Relaxed structures: KCd4P3

One point defect at a time was put into strained KCd4P3: P vacancy (4-fold site); K vacancy; P-on-Cd antisite (3-fold site). The perfect cell has 32 atoms. Its lattice was held, and the atoms relaxed.

A neutral P vacancy (4-fold site) in KCd4P3 (R-3m), under -3% of biaxial strain in the (0001) plane, 32-atom cell, spin-polarized, relaxed in PBEsol:
{"group": "R3m", "cell": {"a": 8.397, "c": 35.921}, "sites": [["Cd", "3a", 0, 0, 0.0933], ["Cd", "3a", 0, 0, 0.3005], ["Cd", "3a", 0, 0, 0.7059], ["Cd", "3a", 0, 0, 0.9166], ["Cd", "9b", 0.0116, 0.5058, 0.6985], ["Cd", "9b", 0.0176, 0.5088, 0.3014], ["Cd", "9b", 0.1667, 0.3335, 0.2426], ["Cd", "9b", 0.1738, 0.3476, 0.4183], ["K", "3a", 0, 0, 0.4989], ["K", "9b", 0.0014, 0.5007, 0.5007], ["P", "3a", 0, 0, 0.2271], ["P", "3a", 0, 0, 0.9974], ["P", "9b", 0.0009, 0.5005, 0.0017], ["P", "9b", 0.1684, 0.3368, 0.5623], ["P", "9b", 0.1689, 0.3378, 0.1042]]}

A neutral K vacancy in KCd4P3 (R-3m), under -3% of biaxial strain in the (0001) plane, 32-atom cell, relaxed in PBEsol:
{"group": "R-3m", "cell": {"a": 8.397, "c": 35.921}, "sites": [["Cd", "6c", 0, 0, 0.1996], ["Cd", "6c", 0, 0, 0.4142], ["Cd", "18h", 0.003, 0.5015, 0.8009], ["Cd", "18h", 0.0043, 0.5021, 0.5921], ["K", "9e", 0, 0.5, 0], ["P", "3b", 0, 0, 0.5], ["P", "6c", 0, 0, 0.2713], ["P", "9d", 0, 0.5, 0.5], ["P", "18h", 0.0036, 0.5018, 0.271]]}

A neutral P-on-Cd antisite (3-fold site) in KCd4P3 (R-3m), under -3% of biaxial strain in the (0001) plane, 32-atom cell, spin-polarized, relaxed in PBEsol:
{"group": "R3m", "cell": {"a": 8.397, "c": 35.921}, "sites": [["Cd", "3a", 0, 0, 0.0842], ["Cd", "3a", 0, 0, 0.2992], ["Cd", "3a", 0, 0, 0.6969], ["Cd", "9b", 0.003, 0.5015, 0.0911], ["Cd", "9b", 0.1667, 0.3335, 0.2461], ["Cd", "9b", 0.175, 0.35, 0.635], ["Cd", "9b", 0.1753, 0.3506, 0.0334], ["K", "3a", 0, 0, 0.5002], ["K", "9b", 0.0002, 0.5001, 0.4993], ["P", "3a", 0, 0, 0.005], ["P", "3a", 0, 0, 0.2266], ["P", "3a", 0, 0, 0.7683], ["P", "3a", 0, 0, 0.9101], ["P", "9b", 0.0008, 0.5004, 0.9978], ["P", "9b", 0.0034, 0.5017, 0.7721], ["P", "9b", 0.1773, 0.3546, 0.5618]]}
